Rb2Mg3GeP4 (C222)

The starting structure is a calculated one, made by putting other elements into a structure from the Materials Project or the Crystallography Open Database and relaxing it with the learned potential PET-OMat.

Structure relaxed by r2SCAN in our DFT code. Also run on that structure: G0W0@HSE06 (VASP). Relaxed separately: PBEsol (our DFT code).

Computing times, on virtual CPUs of a shared AMD EPYC server
Method | k-points | One run
r2SCAN (our DFT code) | 5×5×5 | 66 s on 1 CPU
PBEsol (our DFT code) | 5×5×5 | 30 s on 1 CPU
rSCAN (GPAW) | 5×5×5 | not given
DD-r2SCANH (VASP) | 3×3×3 | not given
HSE06 (VASP) | 3×3×3 | not given
G0W0@HSE06 (VASP) | 3×3×2 | not given
evGW@r2SCAN (VASP) | 2×2×2 | not given
One run is the wall time to compute the 10-atom cell from scratch, at fixed geometry with those k-points, plus any analysis of its bands, orbitals and charges, which differs between methods. One run of DD-r2SCANH (VASP) leaves out the run for its permittivity.

The G0W0@HSE06 k-mesh misses a band edge, which was reached by a step of 0.28 eV along the r2SCAN bands. The formation energy's elemental references include orthorhombic P.

{"space_group": "C222 (No. 21)", "abc_angstrom": [5.989, 14.334, 5.993], "angles": [90, 90, 90], "sites": [["Mg", "2a", 0, 0, 0], ["Mg", "2b", 0, 0.5, 0], ["Mg", "2c", 0, 0.5, 0.5], ["P", "8l", 0.2314, 0.097, 0.7317], ["Ge", "2d", 0, 0, 0.5], ["Rb", "4k", 0.25, 0.25, 0.2583]]}

At 0 K, r2SCAN finds no imaginary vibration at the zone centre.

Property | Method and value
Band gap (eV) | r2SCAN gives 1.20, G0W0@HSE06 gives 2.24, PBEsol gives 0.86
Formation energy (eV/atom) | r2SCAN gives −0.654, PBEsol gives −0.517
Volume per atom (Å³) | r2SCAN gives 25.72, PBEsol gives 25.02
Mean static permittivity | r2SCAN gives 11.8
Bulk modulus (GPa) | PBEsol gives 26
Harmonic-mean electron mass (m_e) | r2SCAN gives 0.461, PBEsol gives 0.448

In r2SCAN the gap is indirect; the valence edge is mainly P p; the conduction edge is mainly P p and Ge s. evGW@r2SCAN tends to overestimate gaps. The self-consistent evGW@r2SCAN in the program VASP gives a band gap of 2.37 eV.